Relaxed structures: ZnMoO4

Biaxial strain was applied to ZnMoO4 in the (001) plane. Positive strain is tensile. Indices refer to the conventional cell of the ordered crystal (P21/c). On the tetragonal axes of the simpler crystal in which Zn and Mo aren't told apart, (001) is of the type {100}. The atoms and the rest of the lattice relaxed, so that the only stress is the imposed one.

ZnMoO4 (P21/c), -1% biaxial strain in the (001) plane, relaxed in r2SCAN:
{"group": "P2_1/c", "cell": {"a": 5.95, "b": 10.139, "c": 11.862, "beta": 119.73}, "sites": [["Mo", "4e", 0.1712, 0.6985, 0.6528], ["O", "4e", 0.002, 0.7161, 0.2168], ["O", "4e", 0.0039, 0.7139, 0.4825], ["O", "4e", 0.1946, 0.5305, 0.6943], ["O", "4e", 0.4834, 0.7341, 0.2164], ["Zn", "4e", 0.178, 0.1587, 0.1961]]}

ZnMoO4 (P21/c), -1% biaxial strain in the (001) plane, relaxed in PBEsol:
{"group": "P2_1/c", "cell": {"a": 5.942, "b": 10.131, "c": 11.85, "beta": 119.73}, "sites": [["Mo", "4e", 0.1703, 0.6984, 0.6527], ["O", "4e", 0.001, 0.2164, 0.2841], ["O", "4e", 0.0033, 0.7127, 0.482], ["O", "4e", 0.1958, 0.5304, 0.6953], ["O", "4e", 0.4823, 0.7332, 0.2163], ["Zn", "4e", 0.1792, 0.1585, 0.1966]]}

ZnMoO4 (P21/c), -1.5% biaxial strain in the (001) plane, relaxed in r2SCAN:
{"group": "P2_1/c", "cell": {"a": 5.92, "b": 10.088, "c": 11.885, "beta": 119.45}, "sites": [["Mo", "4e", 0.1704, 0.701, 0.6496], ["O", "4e", 0.0036, 0.7125, 0.2149], ["O", "4e", 0.0038, 0.719, 0.4802], ["O", "4e", 0.1887, 0.5316, 0.6886], ["O", "4e", 0.4852, 0.7335, 0.2134], ["Zn", "4e", 0.1754, 0.1582, 0.1959]]}

ZnMoO4 (P21/c), -1.5% biaxial strain in the (001) plane, relaxed in PBEsol:
{"group": "P2_1/c", "cell": {"a": 5.912, "b": 10.079, "c": 11.876, "beta": 119.44}, "sites": [["Mo", "4e", 0.1693, 0.7007, 0.6495], ["O", "4e", 0.0002, 0.2131, 0.2861], ["O", "4e", 0.0032, 0.7175, 0.4798], ["O", "4e", 0.1902, 0.5315, 0.6899], ["O", "4e", 0.4837, 0.7325, 0.2136], ["Zn", "4e", 0.1767, 0.1582, 0.1963]]}

ZnMoO4 (P21/c), -1.5% biaxial strain in the (001) plane, other dimensions held, relaxed in r2SCAN:
{"group": "P2_1/c", "cell": {"a": 5.92, "b": 10.088, "c": 11.756, "beta": 120.04}, "sites": [["Mo", "4e", 0.1667, 0.7082, 0.6423], ["O", "4e", 0.0025, 0.2078, 0.0307], ["O", "4e", 0.0065, 0.1966, 0.301], ["O", "4e", 0.1984, 0.5443, 0.6999], ["O", "4e", 0.478, 0.7223, 0.2007], ["Zn", "4e", 0.1822, 0.1451, 0.209]]}

ZnMoO4 (P21/c), -1.5% biaxial strain in the (001) plane, other dimensions held, relaxed in PBEsol:
{"group": "P2_1/c", "cell": {"a": 5.912, "b": 10.079, "c": 11.742, "beta": 120.03}, "sites": [["Mo", "4e", 0.1664, 0.7079, 0.6431], ["O", "4e", 0.0021, 0.207, 0.0302], ["O", "4e", 0.0083, 0.1974, 0.3006], ["O", "4e", 0.199, 0.5438, 0.7005], ["O", "4e", 0.4778, 0.722, 0.2018], ["Zn", "4e", 0.1826, 0.1453, 0.2085]]}
